Crystal record: ScVB2O6 (R-3)

ScVB2O6 was derived from LuBO3 (R-3c) by replacing 50% of the Lu by Sc in an ordered pattern, then replacing Lu by V.

HSE06: hybrid DFT (our DFT code), gave the structure
G0W0@r2SCAN: many-body GW (VASP), at the HSE06 geometry
r2SCAN: meta-GGA DFT (our DFT code), relaxed for itself

Computing times, on virtual CPUs of a shared Intel Xeon server
Method | k-points | One run
HSE06 (our DFT code) | 6×6×6 | 6.5 min on 8 CPUs
r2SCAN (our DFT code) | 6×6×6 | 83 s on 4 CPUs
r2SCAN (our DFT code, second run) | 6×6×6 | 3 min on 1 CPU
Hartree-Fock (our DFT code) | 3×3×3 | 2.7 min on 2 CPUs
G0W0@r2SCAN (VASP) | 4×4×4 | not given
One run is the wall time to compute the 10-atom cell from scratch, at fixed geometry with those k-points, plus any analysis of its bands, orbitals and charges, which differs between methods.

The G0W0@r2SCAN gap is rough, as its basis and k-mesh aren't fully converged. Bulk ScVB2O6 was computed with parallel spins. At its relaxed geometry under PBEsol, the lower of two antiparallel starts ends within 15 meV per magnetic atom, so the true order is left open.

Property | HSE06 | G0W0@r2SCAN | r2SCAN
Band gap (eV) | 3.43 | 3.01 | 1.03
Formation energy (eV/atom) | −2.933 | n/a | −2.953
Spin moment per atom (μB) | 0.20 | n/a | 0.20
Volume per atom (Å³) | 9.48 | n/a | 9.49

Hartree-Fock typically makes a semiconductor's gap 5.9 eV too wide. Hartree-Fock in our DFT code disagrees on the band gap, giving 15.67 eV. PBEsol in our DFT code disagrees on the band gap, giving 0.10 eV.

At 0 K, the machine-learned potential PET-OMat-S finds no imaginary vibration in a supercell of 80 atoms.

The crystal is trigonal (R-3). Its primitive cell in extended XYZ format, in Å:
10
Lattice="2.3411 -1.3516 -4.9912 -2.3411 -1.3516 -4.9912 0 2.7033 -4.9912" pbc="T T T"
B 0 0 -11.288
B 0 0 -3.685
O -0.654 -1.495 -6.278
O 1.621 0.181 -6.278
O 0.968 -1.313 -8.696
O 0.654 1.495 -8.696
O -1.621 -0.181 -8.696
O -0.968 1.313 -6.278
Sc 0 0 0
V 0 0 -7.487